Relaxed structures: Nb3Si2

In Nb3Si2, every Nb atom was replaced by Mo or W. Each began in the structure of Nb3Si2, and the atoms and the lattice relaxed within its symmetry.

Nb3Si2 (P4/mbm), relaxed in optB88-vdW (VASP):
{"group": "P4/mbm", "cell": {"a": 6.771, "c": 3.529}, "sites": [["Nb", "2a", 0, 0, 0], ["Nb", "4h", 0.1718, 0.6718, 0.5], ["Si", "4g", 0.1279, 0.3721, 0]]}

Nb3Si2 (P4/mbm), relaxed in SG4 (VASP):
{"group": "P4/mbm", "cell": {"a": 6.696, "c": 3.472}, "sites": [["Nb", "2a", 0, 0, 0], ["Nb", "4h", 0.1713, 0.6713, 0.5], ["Si", "4g", 0.1277, 0.3723, 0]]}

Nb3Si2 (P4/mbm), relaxed in r2SCAN+D3(BJ) (our DFT code):
{"group": "P4/mbm", "cell": {"a": 6.699, "c": 3.484}, "sites": [["Nb", "2a", 0, 0, 0], ["Nb", "4h", 0.172, 0.672, 0.5], ["Si", "4g", 0.1271, 0.3729, 0]]}

Nb3Si2 (P4/mbm), relaxed in HSE06 (our DFT code):
{"group": "P4/mbm", "cell": {"a": 6.699, "c": 3.497}, "sites": [["Nb", "2a", 0, 0, 0], ["Nb", "4h", 0.1722, 0.6722, 0.5], ["Si", "4g", 0.1277, 0.3723, 0]]}

Mo3Si2 (P4/mbm), unstable to distortion according to a learned potential, relaxed in r2SCAN (our DFT code):
{"group": "P4/mbm", "cell": {"a": 6.57, "c": 3.296}, "sites": [["Mo", "2a", 0, 0, 0], ["Mo", "4h", 0.163, 0.663, 0.5], ["Si", "4g", 0.1326, 0.3674, 0]]}

Mo3Si2 (P4/mbm), unstable to distortion according to a learned potential, relaxed in r2SCAN+D3(BJ) (our DFT code):
{"group": "P4/mbm", "cell": {"a": 6.543, "c": 3.278}, "sites": [["Mo", "2a", 0, 0, 0], ["Mo", "4h", 0.1633, 0.6633, 0.5], ["Si", "4g", 0.1324, 0.3676, 0]]}

Mo3Si2 (P4/mbm), unstable to distortion according to a learned potential, relaxed in HSE06 (our DFT code):
{"group": "P4/mbm", "cell": {"a": 6.533, "c": 3.288}, "sites": [["Mo", "2a", 0, 0, 0], ["Mo", "4h", 0.1628, 0.6628, 0.5], ["Si", "4g", 0.1334, 0.3666, 0]]}

W3Si2 (P4/mbm), unstable to distortion according to a learned potential, relaxed in r2SCAN (our DFT code):
{"group": "P4/mbm", "cell": {"a": 6.559, "c": 3.317}, "sites": [["Si", "4g", 0.1329, 0.3671, 0], ["W", "2a", 0, 0, 0], ["W", "4h", 0.1615, 0.6615, 0.5]]}

W3Si2 (P4/mbm), unstable to distortion according to a learned potential, relaxed in optB88-vdW (VASP):
{"group": "P4/mbm", "cell": {"a": 6.639, "c": 3.315}, "sites": [["Si", "4g", 0.1348, 0.3652, 0], ["W", "2a", 0, 0, 0], ["W", "4h", 0.1596, 0.6596, 0.5]]}

W3Si2 (P4/mbm), unstable to distortion according to a learned potential, relaxed in SG4 (VASP):
{"group": "P4/mbm", "cell": {"a": 6.576, "c": 3.284}, "sites": [["Si", "4g", 0.1337, 0.3663, 0], ["W", "2a", 0, 0, 0], ["W", "4h", 0.1606, 0.6606, 0.5]]}

W3Si2 (P4/mbm), unstable to distortion according to a learned potential, relaxed in r2SCAN+D3(BJ) (our DFT code):
{"group": "P4/mbm", "cell": {"a": 6.535, "c": 3.301}, "sites": [["Si", "4g", 0.1326, 0.3674, 0], ["W", "2a", 0, 0, 0], ["W", "4h", 0.1618, 0.6618, 0.5]]}

W3Si2 (P4/mbm), unstable to distortion according to a learned potential, relaxed in HSE06 (our DFT code):
{"group": "P4/mbm", "cell": {"a": 6.542, "c": 3.315}, "sites": [["Si", "4g", 0.1334, 0.3666, 0], ["W", "2a", 0, 0, 0], ["W", "4h", 0.1609, 0.6609, 0.5]]}

W3Si2 (P4/mbm), held on the lattice of Nb3Si2, relaxed in r2SCAN (our DFT code):
{"group": "P4/mbm", "cell": {"a": 6.73, "c": 3.506}, "sites": [["Si", "4g", 0.135, 0.365, 0], ["W", "2a", 0, 0, 0], ["W", "4h", 0.1584, 0.6584, 0.5]]}

W3Si2 (P4/mbm), held on the lattice of Nb3Si2, relaxed in PBEsol (our DFT code):
{"group": "P4/mbm", "cell": {"a": 6.702, "c": 3.474}, "sites": [["Si", "4g", 0.1357, 0.3643, 0], ["W", "2a", 0, 0, 0], ["W", "4h", 0.1578, 0.6578, 0.5]]}

W3Si2 (P4/mbm), held on the lattice of Nb3Si2, relaxed in r2SCAN+D3(BJ) (our DFT code):
{"group": "P4/mbm", "cell": {"a": 6.7, "c": 3.484}, "sites": [["Si", "4g", 0.1346, 0.3654, 0], ["W", "2a", 0, 0, 0], ["W", "4h", 0.159, 0.659, 0.5]]}

W3Si2 (P4/mbm), held on the lattice of Nb3Si2, relaxed in HSE06 (our DFT code):
{"group": "P4/mbm", "cell": {"a": 6.699, "c": 3.496}, "sites": [["Si", "4g", 0.1355, 0.3645, 0], ["W", "2a", 0, 0, 0], ["W", "4h", 0.1583, 0.6583, 0.5]]}
